Relaxed structures: Sc2S3

In Sc2S3, one Sc atom in 16 (site 2 of 2) was replaced by Sn or La. All runs used one cell of 40 atoms, in which the atoms and the lattice relaxed.

Sn substituting for Sc (site 2 of 2) in Sc2S3 (Fddd), 1 in 16, relaxed in r2SCAN:
40
Lattice="-7.4608 0.0275 0 -0.0386 10.4704 0 0.0193 -5.2352 -11.0666" pbc="T T T"
Sn -5.586 -2.597 -11.028
Sc -1.875 2.624 -11.009
S -3.595 -2.692 -9.27
S -0.116 -2.529 -9.27
S -7.408 2.606 -9.282
S -3.802 2.671 -9.282
Sc -0.043 0.027 -9.21
Sc -3.706 5.222 -9.21
Sc -5.605 2.638 -7.392
Sc -1.856 -2.611 -7.332
S -1.807 -0.048 -7.295
S -5.675 0.078 -7.32
S -5.535 5.199 -7.32
S -1.943 5.297 -7.295
Sc -3.742 0.01 -5.592
Sc -7.469 5.267 -5.592
Sc -7.46 0.027 -5.475
S -7.391 2.644 -5.539
S -3.819 2.633 -5.539
Sc -3.751 5.25 -5.475
S -3.689 7.863 -5.515
S -0.1 7.857 -5.515
S -1.934 -0.049 -3.762
S -5.53 0.08 -3.751
S -5.68 5.197 -3.751
S -1.816 5.298 -3.762
Sc -5.605 2.638 -3.718
Sc -1.894 7.86 -3.67
Sc -3.704 -0.013 -1.86
Sc -0.046 5.262 -1.86
S -3.768 2.566 -1.811
S -7.443 2.71 -1.811
S -0.101 7.813 -1.783
S -3.687 7.906 -1.783
Sc -5.625 7.873 -0.058
Sc -1.875 2.624 -0.048
S -1.826 5.25 -0.006
S -5.739 5.305 -0.002
S -5.51 10.442 -0.002
S -1.962 10.469 -0.006

Sn substituting for Sc (site 2 of 2) in Sc2S3 (Fddd), 1 in 16, relaxed in PBEsol:
40
Lattice="-7.374 0.0338 0 -0.0474 10.3367 0 0.0237 -5.1683 -10.9236" pbc="T T T"
Sn -5.519 -2.559 -10.895
Sc -1.855 2.593 -10.872
S -3.558 -2.648 -9.135
S -0.106 -2.503 -9.135
Sc -0.052 0.034 -9.088
S -7.336 2.6 -9.148
S -3.749 2.619 -9.148
Sc -3.659 5.151 -9.088
Sc -5.542 2.61 -7.297
Sc -1.832 -2.576 -7.23
S -1.801 -0.03 -7.21
S -5.602 0.066 -7.24
S -5.483 5.153 -7.24
S -1.91 5.215 -7.21
Sc -3.703 0.01 -5.514
S -7.328 2.618 -5.468
S -3.757 2.601 -5.468
Sc -7.382 5.209 -5.514
Sc 0 0.001 -5.408
Sc -3.711 5.184 -5.408
S -3.674 7.764 -5.44
S -0.084 7.758 -5.44
S -1.901 -0.03 -3.703
S -5.48 0.067 -3.686
Sc -5.542 2.61 -3.674
S -5.605 5.152 -3.686
S -1.81 5.215 -3.703
Sc -1.879 7.761 -3.62
Sc -3.656 -0.015 -1.839
S -3.707 2.547 -1.81
S -7.378 2.672 -1.81
Sc -0.054 5.2 -1.839
S -0.095 7.735 -1.773
S -3.663 7.787 -1.773
Sc -5.566 7.778 -0.051
Sc -1.855 2.593 -0.044
S -5.668 5.247 0
S -1.834 5.184 -0.008
S -5.464 10.309 0
S -1.924 10.338 -0.008

Sn substituting for Sc (site 2 of 2) in Sc2S3 (Fddd), 1 in 16, relaxed in HSE06:
40
Lattice="-7.4642 0.0291 0 -0.0408 10.4692 0 0.0204 -5.2346 -11.0543" pbc="T T T"
Sn -5.588 -2.595 -11.011
Sc -1.876 2.625 -10.996
S -3.584 -2.694 -9.269
S -0.127 -2.526 -9.269
S -7.408 2.601 -9.276
S -3.809 2.677 -9.276
Sc -0.042 0.026 -9.206
Sc -3.71 5.223 -9.206
Sc -5.608 2.639 -7.382
Sc -1.856 -2.61 -7.318
S -1.801 -0.053 -7.281
S -5.683 0.084 -7.307
S -5.533 5.194 -7.307
S -1.951 5.302 -7.281
Sc -3.742 0.012 -5.587
Sc -7.474 5.266 -5.587
Sc -7.463 0.028 -5.467
S -7.389 2.644 -5.532
S -3.827 2.634 -5.532
Sc -3.754 5.25 -5.467
S -3.687 7.862 -5.507
S -0.106 7.856 -5.507
S -1.94 -0.054 -3.762
S -5.527 0.087 -3.752
S -5.69 5.191 -3.752
S -1.812 5.303 -3.762
Sc -5.608 2.639 -3.716
Sc -1.897 7.859 -3.669
Sc -3.706 -0.013 -1.853
Sc -0.047 5.262 -1.853
S -3.775 2.561 -1.802
S -7.441 2.717 -1.802
S -0.109 7.807 -1.777
S -3.684 7.911 -1.777
Sc -1.876 2.625 -0.052
Sc -5.629 7.874 -0.059
S -5.749 5.311 -0.003
S -1.823 5.251 -0.007
S -5.509 10.437 -0.003
S -1.97 10.467 -0.007

La substituting for Sc (site 2 of 2) in Sc2S3 (Fddd), 1 in 16, relaxed in r2SCAN:
40
Lattice="-7.5438 0.0825 0 -0.1156 10.553 0 0.0578 -5.2765 -11.092" pbc="T T T"
Sc -1.915 2.659 -11.048
La -5.629 -2.576 -10.949
S -7.512 2.698 -9.311
S -3.862 2.702 -9.311
S -3.513 -2.757 -9.213
S -0.201 -2.478 -9.213
Sc -0.107 0.083 -9.213
Sc -3.723 5.235 -9.213
Sc -5.687 2.7 -7.407
Sc -1.857 -2.618 -7.296
S -1.838 -0.032 -7.283
S -5.769 0.136 -7.34
S -5.604 5.264 -7.34
S -1.992 5.35 -7.283
Sc -3.8 0.035 -5.611
S -7.468 2.717 -5.562
S -3.905 2.683 -5.562
Sc -7.574 5.365 -5.611
Sc 0 0.008 -5.478
Sc -3.829 5.31 -5.478
S -3.79 7.941 -5.505
S -0.155 7.93 -5.505
S -1.965 -0.053 -3.794
S -5.59 0.129 -3.769
S -5.783 5.272 -3.769
S -1.865 5.371 -3.794
Sc -5.687 2.7 -3.719
Sc -1.973 7.935 -3.678
Sc -3.719 0.001 -1.891
S -3.745 2.557 -1.912
S -0.085 2.761 -1.912
Sc -0.111 5.317 -1.891
S -0.177 7.878 -1.789
S -3.768 7.992 -1.789
Sc -1.915 2.659 -0.092
Sc -5.745 7.977 -0.07
S -1.933 0.016 -0.016
S -1.897 5.302 -0.016
S -5.908 5.479 -0.01
S -5.582 10.474 -0.01

La substituting for Sc (site 2 of 2) in Sc2S3 (Fddd), 1 in 16, relaxed in PBEsol:
40
Lattice="-7.4541 0.0856 0 -0.1201 10.4145 0 0.06 -5.2072 -10.9465" pbc="T T T"
Sc -1.894 2.625 -10.904
La -5.561 -2.539 -10.815
S -7.432 2.685 -9.178
S -3.809 2.65 -9.178
S -3.477 -2.708 -9.081
S -0.19 -2.457 -9.081
Sc -0.106 0.082 -9.09
Sc -3.681 5.168 -9.09
S -5.693 0.122 -7.258
Sc -5.621 2.668 -7.313
S -5.548 5.213 -7.258
Sc -1.834 -2.582 -7.19
S -1.829 -0.017 -7.199
S -1.958 5.267 -7.199
Sc -3.759 0.033 -5.534
S -3.841 2.648 -5.49
S -7.4 2.688 -5.49
Sc -7.483 5.302 -5.534
Sc -0.001 0.011 -5.409
Sc -3.786 5.239 -5.409
S -3.771 7.838 -5.428
S -0.136 7.826 -5.428
S -1.932 -0.035 -3.735
S -5.536 0.114 -3.705
Sc -5.621 2.668 -3.67
S -5.705 5.222 -3.705
S -1.855 5.285 -3.735
Sc -1.954 7.832 -3.625
Sc -3.676 0 -1.869
S -3.692 2.538 -1.904
S -0.095 2.712 -1.904
Sc -0.111 5.25 -1.869
S -0.168 7.794 -1.777
S -3.74 7.871 -1.777
Sc -1.894 2.625 -0.088
Sc -5.681 7.875 -0.066
S -1.892 0.017 -0.018
S -1.896 5.233 -0.018
S -5.828 5.407 -0.009
S -5.533 10.343 -0.009

La substituting for Sc (site 2 of 2) in Sc2S3 (Fddd), 1 in 16, relaxed in HISS:
40
Lattice="-7.5385 0.0828 0 -0.1161 10.5397 0 0.0581 -5.2699 -11.0725" pbc="T T T"
Sc -1.914 2.656 -11.022
La -5.625 -2.573 -10.921
S -7.497 2.686 -9.303
S -3.869 2.708 -9.303
S -3.501 -2.761 -9.206
S -0.21 -2.467 -9.206
Sc -0.105 0.082 -9.199
Sc -3.722 5.23 -9.199
Sc -5.683 2.697 -7.393
Sc -1.856 -2.614 -7.285
S -1.825 -0.042 -7.261
S -5.776 0.146 -7.318
S -5.59 5.248 -7.318
S -2.002 5.353 -7.261
Sc -3.796 0.039 -5.608
S -7.451 2.713 -5.551
S -3.915 2.681 -5.551
Sc -7.57 5.355 -5.608
Sc -0.001 0.007 -5.461
Sc -3.826 5.304 -5.461
S -3.775 7.93 -5.496
S -0.168 7.921 -5.496
S -1.974 -0.062 -3.796
S -5.575 0.138 -3.772
S -5.79 5.256 -3.772
S -1.854 5.373 -3.796
Sc -5.683 2.697 -3.711
Sc -1.972 7.925 -3.675
Sc -3.715 0.002 -1.886
S -3.749 2.545 -1.901
S -0.078 2.767 -1.901
Sc -0.112 5.309 -1.886
S -0.188 7.859 -1.777
S -3.755 7.992 -1.777
Sc -1.914 2.656 -0.097
Sc -5.741 7.967 -0.078
S -1.943 0.017 -0.016
S -1.884 5.295 -0.016
S -5.913 5.472 -0.01
S -5.569 10.462 -0.01

La substituting for Sc (site 2 of 2) in Sc2S3 (Fddd), 1 in 16, relaxed in HSE06:
40
Lattice="-7.5444 0.0828 0 -0.1161 10.5454 0 0.0581 -5.2727 -11.0788" pbc="T T T"
Sc -1.915 2.657 -11.034
La -5.629 -2.574 -10.934
S -7.507 2.692 -9.305
S -3.868 2.704 -9.305
S -3.509 -2.759 -9.209
S -0.206 -2.472 -9.209
Sc -0.106 0.082 -9.205
Sc -3.725 5.232 -9.205
Sc -5.687 2.698 -7.395
Sc -1.857 -2.616 -7.287
S -1.832 -0.037 -7.269
S -5.775 0.141 -7.326
S -5.599 5.255 -7.326
S -1.999 5.352 -7.269
Sc -3.799 0.037 -5.605
S -7.464 2.715 -5.555
S -3.911 2.682 -5.555
Sc -7.576 5.359 -5.605
Sc 0 0.007 -5.471
Sc -3.83 5.307 -5.471
S -3.785 7.935 -5.499
S -0.162 7.925 -5.499
S -1.971 -0.058 -3.795
S -5.585 0.134 -3.77
S -5.79 5.263 -3.77
S -1.859 5.372 -3.795
Sc -5.687 2.698 -3.717
Sc -1.973 7.93 -3.678
Sc -3.718 0.001 -1.885
S -3.75 2.549 -1.904
S -0.081 2.765 -1.904
Sc -0.112 5.313 -1.885
S -0.184 7.868 -1.782
S -3.763 7.992 -1.782
Sc -1.915 2.657 -0.093
Sc -5.745 7.971 -0.071
S -1.938 0.016 -0.016
S -1.892 5.298 -0.016
S -5.913 5.474 -0.009
S -5.577 10.469 -0.009
